Relaxed structures: NbMo5Ir2

In NbMo5Ir2, every Nb atom was replaced by Ti or Ta. Each began in the structure of NbMo5Ir2, and the atoms and the lattice relaxed within its symmetry.

TaMo5Ir2 (P-4m2), relaxed in PBEsol:
{"group": "P-4m2", "cell": {"a": 4.959, "c": 4.993}, "sites": [["Ir", "2g", 0, 0.5, 0.2594], ["Mo", "1b", 0.5, 0.5, 0], ["Mo", "4j", 0, 0.2504, 0.7577], ["Ta", "1c", 0.5, 0.5, 0.5]]}
